Relaxed structures: HfO2

A uniaxial stress strained HfO2 along [100]. Positive strain is tensile. The atoms and the rest of the lattice relaxed, so that the only stress is the imposed one.

HfO2 (Pca21), relaxed in optPBE-vdW (VASP):
{"group": "Pca2_1", "cell": {"a": 5.277, "b": 5.055, "c": 5.087}, "sites": [["Hf", "4a", 0.033, 0.2331, 0.0005], ["O", "4a", 0.133, 0.43, 0.361], ["O", "4a", 0.232, 0.9609, 0.7498]]}

HfO2 (Pca21), -0.5% uniaxial strain along [100], relaxed in r2SCAN (our DFT code):
{"group": "Pca2_1", "cell": {"a": 5.22, "b": 5.038, "c": 5.064}, "sites": [["Hf", "4a", 0.0323, 0.233, 0.0001], ["O", "4a", 0.1327, 0.4296, 0.3607], ["O", "4a", 0.2332, 0.9609, 0.7505]]}

HfO2 (Pca21), -0.5% uniaxial strain along [100], relaxed in PBEsol (our DFT code):
{"group": "Pca2_1", "cell": {"a": 5.202, "b": 5.025, "c": 5.047}, "sites": [["Hf", "4a", 0.0326, 0.2325, 0.9991], ["O", "4a", 0.1319, 0.4281, 0.3613], ["O", "4a", 0.2347, 0.9597, 0.751]]}

HfO2 (Pca21), -0.5% uniaxial strain along [100], relaxed in optPBE-vdW (VASP):
{"group": "Pca2_1", "cell": {"a": 5.251, "b": 5.063, "c": 5.091}, "sites": [["Hf", "4a", 0.0328, 0.2331, 0.0003], ["O", "4a", 0.1328, 0.4296, 0.3609], ["O", "4a", 0.2331, 0.9606, 0.7501]]}

HfO2 (Pca21), +0.5% uniaxial strain along [100], relaxed in r2SCAN (our DFT code):
{"group": "Pca2_1", "cell": {"a": 5.273, "b": 5.023, "c": 5.055}, "sites": [["Hf", "4a", 0.0328, 0.233, 0.0006], ["O", "4a", 0.1331, 0.4304, 0.3607], ["O", "4a", 0.231, 0.9614, 0.75]]}

HfO2 (Pca21), +0.5% uniaxial strain along [100], relaxed in PBEsol (our DFT code):
{"group": "Pca2_1", "cell": {"a": 5.254, "b": 5.009, "c": 5.037}, "sites": [["Hf", "4a", 0.0332, 0.2324, 0.9993], ["O", "4a", 0.1322, 0.4285, 0.3617], ["O", "4a", 0.2331, 0.9598, 0.7503]]}

HfO2 (Pca21), +0.5% uniaxial strain along [100], relaxed in optPBE-vdW (VASP):
{"group": "Pca2_1", "cell": {"a": 5.304, "b": 5.048, "c": 5.083}, "sites": [["Hf", "4a", 0.0333, 0.2331, 0.0008], ["O", "4a", 0.1332, 0.4305, 0.3609], ["O", "4a", 0.2307, 0.9612, 0.7495]]}

HfO2 (Pca21), +1% uniaxial strain along [100], relaxed in r2SCAN (our DFT code):
{"group": "Pca2_1", "cell": {"a": 5.299, "b": 5.016, "c": 5.051}, "sites": [["Hf", "4a", 0.0331, 0.233, 0.0009], ["O", "4a", 0.1333, 0.4308, 0.3607], ["O", "4a", 0.2297, 0.9618, 0.7497]]}

HfO2 (Pca21), +1% uniaxial strain along [100], relaxed in PBEsol (our DFT code):
{"group": "Pca2_1", "cell": {"a": 5.281, "b": 5.002, "c": 5.032}, "sites": [["Hf", "4a", 0.0334, 0.2324, 0.9994], ["O", "4a", 0.1323, 0.4288, 0.3619], ["O", "4a", 0.2321, 0.9599, 0.75]]}

HfO2 (Pca21), +1% uniaxial strain along [100], relaxed in optPBE-vdW (VASP):
{"group": "Pca2_1", "cell": {"a": 5.331, "b": 5.041, "c": 5.079}, "sites": [["Hf", "4a", 0.0336, 0.2331, 0.0012], ["O", "4a", 0.1334, 0.4311, 0.3608], ["O", "4a", 0.2292, 0.9617, 0.7493]]}

HfO2 (Pca21), +1% uniaxial strain along [100], other dimensions held, relaxed in r2SCAN (our DFT code):
{"group": "Pca2_1", "cell": {"a": 5.299, "b": 5.031, "c": 5.06}, "sites": [["Hf", "4a", 0.0329, 0.2333, 0.0014], ["O", "4a", 0.134, 0.4318, 0.3597], ["O", "4a", 0.2289, 0.9627, 0.7502]]}

HfO2 (Pca21), +1% uniaxial strain along [100], other dimensions held, relaxed in PBEsol (our DFT code):
{"group": "Pca2_1", "cell": {"a": 5.281, "b": 5.017, "c": 5.041}, "sites": [["Hf", "4a", 0.0332, 0.2327, 0], ["O", "4a", 0.1331, 0.4299, 0.3607], ["O", "4a", 0.2313, 0.9609, 0.7506]]}

HfO2 (Pca21), +1% uniaxial strain along [100], other dimensions held, relaxed in optPBE-vdW (VASP):
{"group": "Pca2_1", "cell": {"a": 5.331, "b": 5.055, "c": 5.087}, "sites": [["Hf", "4a", 0.0335, 0.2335, 0.0017], ["O", "4a", 0.134, 0.4321, 0.3599], ["O", "4a", 0.2283, 0.9627, 0.7497]]}
